Trigonal Mn2Ni4InGa from first principles

The starting structure is that of Ni2MnIn (Fm-3m), with half of the In replaced by Ga in one ordered arrangement.

The geometry is from PBEsol (VASP, 500 eV cutoff) under symmetry constraints. Single-point runs followed with r2SCAN (VASP). Values from the machine-learned potential PET-OMat-S follow a separate relaxation.

Computing times, on virtual CPUs of a shared Intel Xeon server
Method | k-points | One run
PBEsol (VASP) | 10×10×10 | 2.5 min on 8 CPUs
r2SCAN (VASP) | 10×10×10 | 8.9 min on 12 CPUs
PET-OMat-S | n/a | under 1 s on 1 CPU
One run is the wall time to compute the 8-atom cell from scratch, at fixed geometry with those k-points, plus any analysis of its bands, orbitals and charges, which differs between methods.

The formation energy's elemental references include antiferromagnetic fcc Mn. The density of states is a broadened average over interpolated bands, and can be 20% or more from the value at the Fermi level itself. The spins were started parallel, and another order may lie lower. The k-mesh alone can make changes of about 3% in the density of states, so its trend here is hardly resolved.

The crystal is trigonal (R-3m). Its primitive cell in extended XYZ format, in Å:
8
Lattice="0 0 -4.116 -3.5646 0 -2.058 1.1882 6.7866 2.058" pbc="T T T"
Mn -2.376 1.676 -4.116
Mn 0 5.11 0
Ni 0 2.402 0
Ni -1.188 0.774 -2.058
Ni -1.188 6.013 -2.058
Ni -2.376 4.385 -4.116
Ga 0 0 0
In -1.188 3.393 -2.058

Property | Method and value
Formation energy (eV/atom) | PBEsol gives −0.182, PET-OMat-S gives −0.200
Spin moment per atom (μB) | PBEsol gives 1.01, r2SCAN gives 1.16
Volume per atom (Å³) | PBEsol gives 12.45, PET-OMat-S gives 12.96
Density of states at E_F (states/eV per atom) | PBEsol gives 0.66, r2SCAN gives 0.68

It has no band gap in PBEsol, and the states at the Fermi level are mainly Ni d and Mn d.

The measured saturation moment per atom is 1.034 μB at 6 K (Xu et al., 2016; on samples of about this composition whose sites are disordered; it includes the orbital moment), while PBEsol gives 1.01 μB.

At 0 K, PET-OMat-S finds almost no stiffness against one strain.